Relaxed structures: Ti3VO8

Shear strain was applied to Ti3VO8 between [010] and [100]. The strain is the decrease of the right angle between them, in hundredths of a radian. Indices refer to the conventional cell of the ordered crystal (C2/m). On the tetragonal axes of the simpler crystal in which Ti and V aren't told apart, [010] is of the type <001> and [100] is of the type <100>. Only the atoms relaxed in the strained cells.

Ti3VO8 (C2/m), spin-polarized, relaxed in PBE (VASP):
{"group": "C2/m", "cell": {"a": 9.26, "b": 5.889, "c": 4.628, "beta": 90.29}, "sites": [["O", "4i", 0.1513, 0.5, 0.2983], ["O", "4i", 0.1515, 0, 0.3067], ["O", "8j", 0.097, 0.2547, 0.8054], ["Ti", "2a", 0, 0, 0], ["Ti", "4f", 0.25, 0.25, 0.5], ["V", "2b", 0, 0.5, 0]]}

Ti3VO8 (C2/m), +1.8% shear strain between [010] and [100], spin-polarized, relaxed in PBE (VASP):
{"group": "P-1", "cell": {"a": 4.629, "b": 5.442, "c": 5.532, "alpha": 64.91, "beta": 89.75, "gamma": 89.75}, "sites": [["O", "2i", 0.194, 0.8428, 0.3509], ["O", "2i", 0.1949, 0.3526, 0.8418], ["O", "2i", 0.2985, 0.3497, 0.3477], ["O", "2i", 0.3069, 0.8503, 0.8469], ["Ti", "1a", 0, 0, 0], ["Ti", "1e", 0.5, 0.5, 0], ["Ti", "1f", 0.5, 0, 0.5], ["V", "1g", 0, 0.5, 0.5]]}

Ti3VO8 (C2/m), +3.6% shear strain between [010] and [100], spin-polarized, relaxed in PBE (VASP):
{"group": "P-1", "cell": {"a": 4.629, "b": 5.398, "c": 5.577, "alpha": 64.9, "beta": 89.75, "gamma": 89.75}, "sites": [["O", "2i", 0.1933, 0.8435, 0.3502], ["O", "2i", 0.1951, 0.3537, 0.8413], ["O", "2i", 0.2988, 0.3508, 0.3467], ["O", "2i", 0.3071, 0.8522, 0.8454], ["Ti", "1a", 0, 0, 0], ["Ti", "1e", 0.5, 0.5, 0], ["Ti", "1f", 0.5, 0, 0.5], ["V", "1g", 0, 0.5, 0.5]]}

Ti3VO8 (C2/m), +5.4% shear strain between [010] and [100], spin-polarized, relaxed in PBE (VASP):
{"group": "P-1", "cell": {"a": 4.629, "b": 5.353, "c": 5.622, "alpha": 64.88, "beta": 89.75, "gamma": 89.76}, "sites": [["O", "2i", 0.1925, 0.8445, 0.3496], ["O", "2i", 0.1949, 0.355, 0.8409], ["O", "2i", 0.2993, 0.352, 0.3456], ["O", "2i", 0.3074, 0.8542, 0.844], ["Ti", "1a", 0, 0, 0], ["Ti", "1e", 0.5, 0.5, 0], ["Ti", "1f", 0.5, 0, 0.5], ["V", "1g", 0, 0.5, 0.5]]}
